Orthorhombic ScGa2Al4P7 from first principles

ScGa2Al4P7 was derived from InGa2Al4P7 (Imm2; itself made from AlP by substitution) by replacing In by Sc.

Method
The geometry is from r2SCAN (VASP, 500 eV cutoff) under symmetry constraints. Single-point runs followed with G0W0@HSE06 (VASP). Values from PBEsol (VASP) follow a separate relaxation.

Computing times, on virtual CPUs of a shared Intel Xeon server
Method | k-points | One run
r2SCAN (VASP) | 8×8×8 | 6.2 min on 16 CPUs
PBEsol (VASP) | 8×8×8 | 2.8 min on 12 CPUs
HSE06 (VASP) | 4×4×4 | 39 min on 16 CPUs
G0W0@HSE06 (VASP) | 2×2×2 | 30 min on 16 CPUs
evGW@r2SCAN (VASP) | 2×2×2 | 16 min on 16 CPUs
One run is the wall time to compute the 14-atom cell from scratch, at fixed geometry with those k-points, plus any analysis of its bands, orbitals and charges, which differs between methods.

The G0W0@HSE06 gap is rough, as its basis and k-mesh aren't fully converged. The formation energy's elemental references include orthorhombic P.

Properties
Property | r2SCAN | G0W0@HSE06 | PBEsol
Band gap (eV) | 1.37 | 2.11 | 1.00
Formation energy (eV/atom) | −0.712 | n/a | −0.547
Volume per atom (Å³) | 21.19 | n/a | 21.05
Harmonic-mean electron mass (m_e) | 2.552 | n/a | n/a
Harmonic-mean hole mass (m_e) | 0.49 | n/a | 0.46

In r2SCAN the gap is indirect; the valence edge is mainly P p; the conduction edge is mainly Sc d. evGW@r2SCAN tends to overestimate gaps. The self-consistent evGW@r2SCAN in the program VASP gives a band gap of 2.17 eV.

Stability
At 0 K, the machine-learned potential PET-OMAD-S finds it unstable against strain.

Structure
Orthorhombic, Imm2 (No. 44), with a = 3.893 Å, b = 3.894 Å, c = 39.127 Å
Al 2a (0, 0, 0.4255), 2a (0, 0, 0.8560), 2a (0, 0, 0.7175), 2a (0, 0, 0.1479)
P 2b (0, 1/2, 0.4601), 2b (1/2, 0, 0.3908), 2b (0, 1/2, 0.3215), 2b (1/2, 0, 0.2521), 2b (0, 1/2, 0.1828), 2b (1/2, 0, 0.1133), 2b (0, 1/2, 0.0296)
Ga 2a (0, 0, 0.9949), 2a (0, 0, 0.2867)
Sc 2a (0, 0, 0.5714)